CdZn3S2Se2 (Pmm2)

The starting structure is that of ZnS (F-43m), with 1/4 of the Zn replaced by Cd and 1/2 of the S replaced by Se in one ordered arrangement.

Our DFT code relaxed the cell in HSE06, with our DFT code's soft PAW datasets, plane waves to 420 eV, Gaussian smearing of 0.02 eV. A copy was also relaxed with r2SCAN (our DFT code) and the machine-learned potential PET-MAD-S 1.6.

Computing times, on virtual CPUs of a shared AMD EPYC server
Method | k-points | One run
HSE06 (our DFT code) | 6×6×2 | 1.9 min on 2 CPUs
r2SCAN (our DFT code) | 6×6×2 | 58 s on 1 CPU
r2SCAN+rVV10 (VASP) | 6×6×2 | not given
HLE17 (VASP) | 6×6×2 | not given
HSE12s (our DFT code) | 5×5×2 | 60 s on 2 CPUs
PET-MAD-S 1.6 | n/a | under 1 s on 1 CPU
One run is the wall time to compute the 8-atom cell from scratch, at fixed geometry with those k-points, plus any analysis of its bands, orbitals and charges, which differs between methods. Semilocal runs correct the energies, forces and stresses of HSE12s (our DFT code) for a coarse k-mesh, and a single run's time leaves them out.

The formation energy's elemental references include the S8 molecule.

The crystal is orthorhombic (Pmm2). Its primitive cell in JSON:
{"lattice_angstrom": [[3.992, 0.0, 0.0], [0.0, 4.012, 0.0], [0.0, 0.0, 11.4061]], "species": ["S", "S", "Zn", "Zn", "Zn", "Se", "Se", "Cd"], "fractional": [[0.5, 0.0, 0.3739], [0.0, 0.5, 0.1489], [0.5, 0.5, 0.739], [0.0, 0.0, 0.4873], [0.5, 0.5, 0.2615], [0.0, 0.5, 0.6127], [0.5, 0.0, 0.8637], [0.0, 0.0, 0.013]]}

At 0 K, PBEsol in our DFT code finds no imaginary vibration at the zone centre.

Band gap (eV): HSE06 gives 2.23, r2SCAN gives 1.72
Formation energy (eV/atom): HSE06 gives −0.868, r2SCAN gives −0.871, PET-MAD-S 1.6 gives −0.893
Volume per atom (Å³): HSE06 gives 22.83, r2SCAN gives 22.48, PET-MAD-S 1.6 gives 22.48
Bulk modulus (GPa): HSE06 gives 64, r2SCAN gives 67, PET-MAD-S 1.6 gives 64

In HSE06 the gap is direct. All-electron LDA in the program FLEUR disagrees on the band gap, giving 0.91 eV. Rev-vdW-DF2 in the program VASP disagrees on the band gap, giving 1.04 eV.